TiFeIrZn (F-43m)

The starting structure is a calculated one from the Open Quantum Materials Database.

Structure relaxed by r2SCAN in our DFT code. Also run on that structure: PBEsol+SOC (VASP). Relaxed separately: PBEsol (VASP) and the machine-learned potential MACE-MPA-0.

Computing times, on virtual CPUs of a shared AMD EPYC server
Method | k-points | One run
r2SCAN (our DFT code) | 11×11×11 | 46 s on 1 CPU
r2SCAN (GPAW) | 11×11×11 | not given
PBEsol (VASP) | 11×11×11 | not given
PBEsol+SOC (VASP) | 11×11×11 | not given
MS-B86bl (VASP) | 11×11×11 | not given
r2SCAN+rVV10 (our DFT code) | 11×11×11 | 36 s on 1 CPU
RPA@PBEsol (VASP) | n/a | not given
MACE-MPA-0 | n/a | under 1 s on 1 CPU
PBEsol+DMFT (w2dynamics) | 18×18×18 | not given
One run is the wall time to compute the 4-atom cell from scratch, at fixed geometry with those k-points, plus any analysis of its bands, orbitals and charges, which differs between methods. The RPA's time for a cell covers about twenty starts of its program, on the primitive cell and several k-meshes, which count as one run. DMFT's k-points and times are for primitive cells, which can have fewer atoms, and one run covers its bands and all the iterations of its loop.

r2SCAN tends to overstate a metal's moments. The Fermi velocity is from interpolated bands, which at times puts it 10 to 20% too low. The density of states is a broadened average over interpolated bands, and can be 20% or more from the value at the Fermi level itself. The spins were started parallel, and another order may lie lower. A review of the runs doubts the highest phonon at Γ from r2SCAN (our DFT code), as the result may have an error that comes from the set-up or the analysis.

Cubic, F-43m (No. 216), with a = 6.034 Å
Ti 4a (0, 0, 0)
Fe 4c (1/4, 1/4, 1/4)
Zn 4b (0, 0, 1/2)
Ir 4d (1/4, 1/4, 3/4)

Property | Method and value
Formation energy (eV/atom) | PBEsol gives −0.423, MACE-MPA-0 gives −0.411
Spin moment per atom (μB) | PBEsol gives 0.20, PBEsol+SOC gives 0.22
Volume per atom (Å³) | PBEsol gives 13.05, MACE-MPA-0 gives 13.68
Bulk modulus (GPa) | MACE-MPA-0 gives 184
Density of states at E_F (states/eV per atom) | PBEsol gives 0.90, PBEsol+SOC gives 0.91
Shear modulus (GPa) | MACE-MPA-0 gives 69
Debye temperature from elasticity (K) | MACE-MPA-0 gives 350
Highest phonon at Γ (cm⁻¹) | PBEsol gives 250, MACE-MPA-0 gives 217
Mean Fermi velocity (10⁵ m/s) | PBEsol gives 2.1

LDA in our DFT code disagrees on the bulk modulus, giving 236 GPa. The hybrid sX-LDA in the program VASP has no result, as it failed a test of convergence. The hybrid HSE06 in our DFT code has no result, as its electronic state failed the program's own checks. Dynamical mean-field theory (PBEsol+DMFT in w2dynamics; U = 6.6 eV and J = 0.82 eV on Fe d; U = 3.7 eV and J = 0.57 eV on Ti d) describes the paramagnet at 600 K. Such results depend on U and J. The paramagnet is a metal whose quasiparticles are damped, so its mass enhancement is rough. It has a mass enhancement of 1.9 and unscreened d moments of up to 1.0 μB.

At 0 K, r2SCAN finds it unstable, with imaginary vibration at the zone centre (down to 267i cm⁻¹), though PBEsol finds no imaginary vibration at the zone centre. The RPA's numerical error is about 5 meV per atom in a crystal with a clear gap and 15 in one without (40 in a magnetic metal), or at times three times that, so it doesn't resolve smaller differences. Its formation energies count from magnetic elements whose own energies can be 0.1 to 0.2 eV per atom off. In RPA@PBEsol (VASP), at the r2SCAN geometry and so with some strain energy, this crystal's formation energy from the elements is −0.427 eV/atom.